Relaxed structures: K3TaSeTe3

In K3TaSeTe3, one Te atom in 12 was replaced by Sb or Bi. All runs used one cell of 32 atoms, in which the atoms and the lattice relaxed.

K3TaSeTe3 (R3m), relaxed in HISS:
{"group": "R3m", "cell": {"a": 12.256, "c": 7.084}, "sites": [["K", "9b", 0.0269, 0.5134, 0.6641], ["Se", "3a", 0, 0, 0.9535], ["Ta", "3a", 0, 0, 0.6215], ["Te", "9b", 0.0987, 0.5493, 0.1718]]}

Sb substituting for Te in K3TaSeTe3 (R3m), 1 in 12, spin-polarized, relaxed in HSE06:
32
Lattice="-0.0161 -6.7872 9.333 6.7324 -3.8869 -9.7122 5.8698 3.4075 9.333" pbc="T T T"
Se 6.609 -3.816 -9.334
Ta 6.549 -3.781 -6.974
Te 4.368 -2.522 -6.155
K 3.519 -2.032 -2.628
K 6.964 -6.915 -2.512
K 9.471 -2.573 -2.512
Se 6.351 -3.667 -2.289
Ta 6.322 -3.65 0.071
Te 6.389 -6.142 0.884
Te 8.513 -2.463 0.884
Te 4.148 -2.395 0.933
K 9.854 -5.689 1.791
K 3.172 -5.679 2.268
K 6.504 0.092 2.268
Te 8.714 -9.356 3.188
Te 12.459 -2.869 3.188
K 6.682 -6.768 4.506
K 9.202 -2.403 4.506
K 3.3 -1.906 4.451
Se 6.11 -3.527 4.782
Sb 10.467 -6.043 5.308
Te 2.196 -5.584 5.715
Te 5.934 0.89 5.715
Ta 6.097 -3.52 7.142
Te 6.163 -6.014 7.947
Te 8.289 -2.331 7.947
Te 3.923 -2.265 8.011
K 9.618 -5.553 8.913
K 2.968 -5.541 9.433
K 6.282 0.2 9.433
Se 5.973 -3.448 11.783
Ta 5.947 -3.434 14.16

Sb substituting for Te in K3TaSeTe3 (R3m), 1 in 12, spin-polarized, relaxed in PBEsol:
32
Lattice="0.0002 -6.4912 9.0951 6.8223 -3.9389 -9.6132 5.6217 3.2455 9.0951" pbc="T T T"
Se 6.66 -3.845 -9.299
Ta 6.583 -3.801 -6.934
Te 4.409 -2.545 -6.102
K 3.512 -2.028 -2.648
K 7.055 -6.864 -2.542
K 9.472 -2.677 -2.542
Se 6.323 -3.65 -2.416
Ta 6.28 -3.626 -0.052
Te 6.364 -6.109 0.765
Te 8.473 -2.457 0.765
Te 4.115 -2.376 0.843
K 9.77 -5.641 1.555
K 3.252 -5.569 2.207
K 6.448 -0.032 2.207
Te 8.773 -9.097 2.991
Te 12.264 -3.049 2.991
K 6.718 -6.633 4.349
K 9.104 -2.501 4.349
K 3.216 -1.857 4.287
Se 5.996 -3.462 4.515
Sb 10.362 -5.983 4.98
Te 2.246 -5.332 5.55
Te 5.741 0.721 5.55
Ta 5.974 -3.449 6.882
Te 6.06 -5.932 7.692
Te 8.167 -2.282 7.692
Te 3.807 -2.198 7.771
K 9.463 -5.464 8.544
K 2.974 -5.374 9.232
K 6.141 0.111 9.232
Se 5.771 -3.332 11.359
Ta 5.735 -3.311 13.743

Sb substituting for Te in K3TaSeTe3 (R3m), 1 in 12, spin-polarized, relaxed in r2SCAN:
32
Lattice="-0.0138 -6.7373 9.3047 6.6958 -3.8658 -9.6866 5.8277 3.3806 9.3047" pbc="T T T"
Se 6.57 -3.793 -9.33
Ta 6.507 -3.757 -6.963
Te 4.323 -2.496 -6.133
K 3.497 -2.019 -2.612
K 6.915 -6.889 -2.507
K 9.424 -2.544 -2.507
Se 6.316 -3.647 -2.306
Ta 6.284 -3.628 0.062
Te 6.357 -6.123 0.879
Te 4.107 -2.371 0.936
Te 8.481 -2.443 0.879
K 9.792 -5.654 1.783
K 3.162 -5.637 2.268
K 6.463 0.08 2.268
Te 8.682 -9.285 3.173
Te 12.382 -2.876 3.173
K 3.277 -1.892 4.444
K 6.638 -6.73 4.498
K 9.148 -2.384 4.498
Se 6.073 -3.506 4.745
Sb 10.389 -5.998 5.293
Te 2.208 -5.54 5.697
Te 5.902 0.858 5.697
Ta 6.058 -3.498 7.113
Te 6.13 -5.995 7.923
Te 8.257 -2.311 7.923
Te 3.881 -2.241 7.989
K 9.553 -5.516 8.896
K 2.957 -5.497 9.412
K 6.239 0.188 9.412
Se 5.929 -3.423 11.728
Ta 5.904 -3.409 14.113

Sb substituting for Te in K3TaSeTe3 (R3m), 1 in 12, spin-polarized, relaxed in HISS:
32
Lattice="-0.0183 -6.7621 9.3174 6.7214 -3.8806 -9.7034 5.847 3.3969 9.3174" pbc="T T T"
Se 6.593 -3.807 -9.317
Ta 6.533 -3.772 -6.967
Te 4.361 -2.518 -6.148
K 3.515 -2.029 -2.631
K 6.964 -6.892 -2.513
K 9.45 -2.585 -2.513
Se 6.333 -3.657 -2.286
Ta 6.306 -3.641 0.064
Te 6.373 -6.123 0.876
Te 8.489 -2.458 0.876
Te 4.142 -2.391 0.929
K 9.83 -5.675 1.772
K 3.166 -5.666 2.258
K 6.49 0.091 2.258
Te 8.687 -9.324 3.178
Te 12.418 -2.862 3.178
K 3.293 -1.901 4.434
K 6.658 -6.744 4.494
K 9.169 -2.394 4.494
Se 6.089 -3.515 4.778
Sb 10.441 -6.028 5.293
Te 2.191 -5.566 5.697
Te 5.915 0.886 5.697
Ta 6.077 -3.509 7.128
Te 6.143 -5.993 7.933
Te 8.261 -2.323 7.933
Te 3.912 -2.259 7.999
K 9.59 -5.537 8.894
K 2.955 -5.529 9.419
K 6.266 0.205 9.419
Se 5.95 -3.435 11.763
Ta 5.927 -3.422 14.13

Bi substituting for Te in K3TaSeTe3 (R3m), 1 in 12, spin-polarized, relaxed in HSE06:
32
Lattice="-0.0179 -6.8042 9.3572 6.7164 -3.8777 -9.7189 5.8836 3.4176 9.3572" pbc="T T T"
Se 6.599 -3.81 -9.33
Ta 6.541 -3.776 -6.969
Te 4.358 -2.516 -6.154
K 3.514 -2.029 -2.623
K 6.975 -6.904 -2.498
K 9.466 -2.588 -2.498
Se 6.343 -3.662 -2.276
Ta 6.313 -3.645 0.084
Te 6.38 -6.137 0.898
Te 8.505 -2.457 0.898
Te 4.139 -2.389 0.941
K 9.846 -5.685 1.793
K 3.16 -5.672 2.273
K 6.492 0.099 2.273
Te 8.701 -9.362 3.219
Te 12.458 -2.854 3.219
K 6.632 -6.779 4.52
K 9.187 -2.354 4.52
K 3.307 -1.909 4.465
Se 6.116 -3.531 4.807
Bi 10.422 -6.017 5.357
Te 2.207 -5.602 5.725
Te 5.955 0.89 5.725
Ta 6.104 -3.524 7.167
Te 6.168 -6.017 7.973
Te 3.928 -2.268 8.033
Te 8.295 -2.333 7.973
K 9.612 -5.549 8.995
K 2.966 -5.552 9.456
K 6.291 0.208 9.456
Se 5.99 -3.458 11.814
Ta 5.98 -3.453 14.19

Bi substituting for Te in K3TaSeTe3 (R3m), 1 in 12, spin-polarized, relaxed in PBEsol (doubtful: this method may have relaxed the cell to another structure than the given one):
32
Lattice="0.0029 -6.8969 9.36 6.0231 -3.4775 -9.3799 5.9743 3.4459 9.36" pbc="T T T"
Se 5.996 -3.462 -9.066
Ta 6.008 -3.469 -6.699
Te 6.015 -5.975 -5.886
Te 3.849 -2.222 -5.859
Te 8.182 -2.222 -5.886
K 6.096 -6.64 -2.286
K 8.798 -1.959 -2.286
K 3.218 -1.858 -2.32
Se 5.985 -3.455 -2.061
Ta 5.979 -3.452 0.304
Te 5.987 -5.947 1.128
Te 3.81 -2.2 1.115
Te 8.143 -2.211 1.128
K 9.245 -5.337 2.256
K 2.788 -5.301 2.378
K 5.985 0.236 2.378
K 6.022 -6.646 4.712
K 3.226 -1.862 4.696
K 8.767 -1.892 4.712
Se 5.99 -3.458 4.946
Bi 9.811 -5.664 5.742
Te 2.188 -5.63 5.806
Te 5.97 0.921 5.806
Ta 5.996 -3.462 7.31
Te 6.01 -5.957 8.131
Te 3.829 -2.211 8.127
Te 8.164 -2.226 8.131
K 2.79 -5.343 9.405
K 9.187 -5.304 9.447
K 6.023 0.255 9.405
Se 5.999 -3.464 11.915
Ta 6.045 -3.49 14.289

Bi substituting for Te in K3TaSeTe3 (R3m), 1 in 12, spin-polarized, relaxed in r2SCAN:
32
Lattice="-0.0149 -6.7551 9.3282 6.6749 -3.8537 -9.6896 5.8426 3.3904 9.3282" pbc="T T T"
Se 6.555 -3.784 -9.322
Ta 6.495 -3.75 -6.955
Te 4.309 -2.488 -6.129
K 3.492 -2.016 -2.605
K 6.919 -6.877 -2.491
K 9.415 -2.554 -2.491
Se 6.31 -3.643 -2.291
Ta 6.277 -3.624 0.076
Te 6.347 -6.12 0.894
Te 4.099 -2.366 0.945
Te 8.473 -2.437 0.894
K 9.783 -5.648 1.789
K 3.149 -5.629 2.273
K 6.45 0.087 2.273
Te 8.665 -9.288 3.205
Te 12.376 -2.86 3.205
K 6.586 -6.739 4.512
K 9.129 -2.334 4.512
K 3.279 -1.893 4.463
Se 6.074 -3.507 4.771
Bi 10.337 -5.968 5.346
Te 2.218 -5.558 5.708
Te 5.922 0.858 5.708
Ta 6.065 -3.502 7.138
Te 6.135 -5.999 7.949
Te 8.262 -2.313 7.949
Te 3.887 -2.244 8.013
K 9.545 -5.511 8.977
K 2.953 -5.506 9.434
K 6.245 0.195 9.434
Se 5.946 -3.433 11.76
Ta 5.938 -3.428 14.144

Bi substituting for Te in K3TaSeTe3 (R3m), 1 in 12, spin-polarized, relaxed in HISS:
32
Lattice="-0.0204 -6.7825 9.342 6.6987 -3.8675 -9.7065 5.8636 3.4089 9.342" pbc="T T T"
Se 6.577 -3.797 -9.311
Ta 6.521 -3.765 -6.961
Te 4.347 -2.51 -6.144
K 3.508 -2.026 -2.622
K 6.959 -6.88 -2.498
K 9.438 -2.587 -2.498
Se 6.325 -3.651 -2.269
Ta 6.296 -3.635 0.08
Te 6.362 -6.118 0.893
Te 8.479 -2.451 0.893
Te 4.131 -2.385 0.94
K 9.82 -5.669 1.783
K 3.149 -5.656 2.265
K 6.473 0.101 2.265
Te 8.67 -9.332 3.209
Te 12.416 -2.842 3.209
K 6.604 -6.753 4.511
K 9.15 -2.343 4.511
K 3.298 -1.904 4.454
Se 6.094 -3.518 4.804
Bi 10.393 -6 5.351
Te 2.2 -5.586 5.71
Te 5.938 0.888 5.71
Ta 6.084 -3.513 7.154
Te 6.148 -5.997 7.959
Te 3.918 -2.262 8.023
Te 8.267 -2.326 7.959
K 9.581 -5.532 8.979
K 2.949 -5.538 9.439
K 6.27 0.215 9.439
Se 5.969 -3.446 11.798
Ta 5.961 -3.442 14.163
